Crystal record: Mg6TlGaN (F-43m)

This crystal was derived from Mg6In2N (Fm-3m) by replacing In by Tl, then replacing 50% of the Tl by Ga in an ordered pattern.

The geometry is from r2SCAN (our DFT code, 500 eV cutoff) under symmetry constraints. Values from the hybrid HSE06 (our DFT code), PBEsol (our DFT code) and the machine-learned potential PET-OMat-S follow a separate relaxation.

Computing times, on virtual CPUs of a shared AMD EPYC server
Method | k-points | One run
r2SCAN (our DFT code) | 6×6×6 | 41 s on 1 CPU
r2SCAN (VASP) | 6×6×6 | not given
PBEsol (our DFT code) | 6×6×6 | 20 s on 1 CPU
r2SCAN+D3(BJ) (VASP) | 6×6×6 | not given
HSE06 (our DFT code) | 6×6×6 | 56 s on 6 CPUs
PET-OMat-S | n/a | 1.4 s on 1 CPU
One run is the wall time to compute the 9-atom cell from scratch, at fixed geometry with those k-points, plus any analysis of its bands, orbitals and charges, which differs between methods.

HSE06 tends to make a metal's bands too wide and its moments too large, so a GGA is often nearer to measurement. The density of states is a broadened average over interpolated bands, and can be 20% or more from the value at the Fermi level itself.

data_Mg6TlGaN
_symmetry_space_group_name_H-M 'F-43m'
_symmetry_Int_Tables_number 216
_cell_length_a 8.715
_cell_length_b 8.715
_cell_length_c 8.715
_cell_angle_alpha 90
_cell_angle_beta 90
_cell_angle_gamma 90
loop_
_atom_site_label
_atom_site_fract_x
_atom_site_fract_y
_atom_site_fract_z
N1 0 0 0
Mg1 0 0 0.2451
Ga1 0.25 0.25 0.75
Tl1 0.25 0.25 0.25

At 0 K, r2SCAN finds no imaginary vibration at the zone centre. Its r2SCAN energy of mixing from Mg6Tl2N and Mg6Ga2N in the Fm-3m structure is +6 meV/atom.

Formation energy (eV/atom): r2SCAN gives −0.279, HSE06 gives −0.229, PBEsol gives −0.264, PET-OMat-S gives −0.254
Volume per atom (Å³): r2SCAN gives 18.39, HSE06 gives 18.63, PBEsol gives 18.38, PET-OMat-S gives 18.92
Bulk modulus (GPa): HSE06 gives 54, PBEsol gives 54, PET-OMat-S gives 49
Density of states within 0.4 eV of E_F (states/eV per atom): r2SCAN gives 0.37, HSE06 gives 0.35, PBEsol gives 0.39
Shear modulus (GPa): PET-OMat-S gives 27
Debye temperature from elasticity (K): PET-OMat-S gives 313

It has no band gap in r2SCAN. It has none in HSE06 either.